Relaxed structures: FeGe2

Films of FeGe2 with (101) faces were cut to different thicknesses. Each has the bulk's composition, and bare surfaces. The in-plane lattice was held at the bulk's, and all atoms relaxed.

The (101) surface of FeGe2 (I4/mcm), 3.7 Å film, spin-polarized, not the ground state, relaxed in PBEsol (VASP):
6
Lattice="4.7771 0 0 -1.2467 4.6116 0 0 0 15.5729" pbc="T T F"
Ge -0.112 1.828 6.756
Fe -0.653 4.157 6.842
Ge 1.736 4.246 6.758
Fe 0.653 3.157 8.731
Ge 1.359 0.874 8.817
Ge 3.041 3.069 8.815

The (101) surface of FeGe2 (I4/mcm), 5.6 Å film, spin-polarized, not the ground state, relaxed in PBEsol (VASP):
9
Lattice="4.7771 0 0 -1.2467 4.6116 0 0 0 17.4446" pbc="T T F"
Ge 1.676 3.762 6.579
Fe -0.73 4.043 6.974
Ge 4.178 1.626 7.12
Ge 1.853 1.054 8.235
Fe 0.572 3.113 8.722
Ge 3.027 3.812 9.21
Ge 4.219 1.595 10.325
Fe 1.81 2.098 10.471
Ge 0.91 4.348 10.866

The (101) surface of FeGe2 (I4/mcm), 7.5 Å film, spin-polarized, not the ground state, relaxed in PBEsol (VASP):
12
Lattice="4.7771 0 0 -1.2467 4.6116 0 0 0 19.3164" pbc="T T F"
Ge 1.722 3.873 6.584
Ge 4.261 1.738 7.029
Fe -0.662 4.126 6.962
Ge 1.895 1.152 8.232
Fe 0.596 3.215 8.783
Ge 3.007 3.88 9.123
Ge 4.263 1.525 10.194
Fe 1.898 2.19 10.533
Ge 0.598 4.254 11.084
Ge 3.01 3.667 12.288
Fe 3.155 1.279 12.355
Ge 0.772 1.532 12.733

The (101) surface of FeGe2 (I4/mcm), 9.4 Å film, spin-polarized, not the ground state, relaxed in PBEsol (VASP):
15
Lattice="4.7771 0 0 -1.2467 4.6116 0 0 0 21.1882" pbc="T T F"
Ge 1.7 3.789 6.55
Fe -0.677 4.051 6.941
Ge 4.224 1.661 7.04
Ge 1.875 1.083 8.24
Fe 0.576 3.148 8.772
Ge 2.96 3.827 9.076
Ge 4.22 1.489 10.205
Fe 1.834 2.179 10.594
Ge 0.545 4.302 10.983
Ge 3.131 3.696 12.113
Fe 3.098 1.217 12.416
Ge 0.766 1.932 12.948
Ge 0.711 4.351 14.148
Fe 4.298 0.243 14.248
Ge 3.424 2.47 14.638
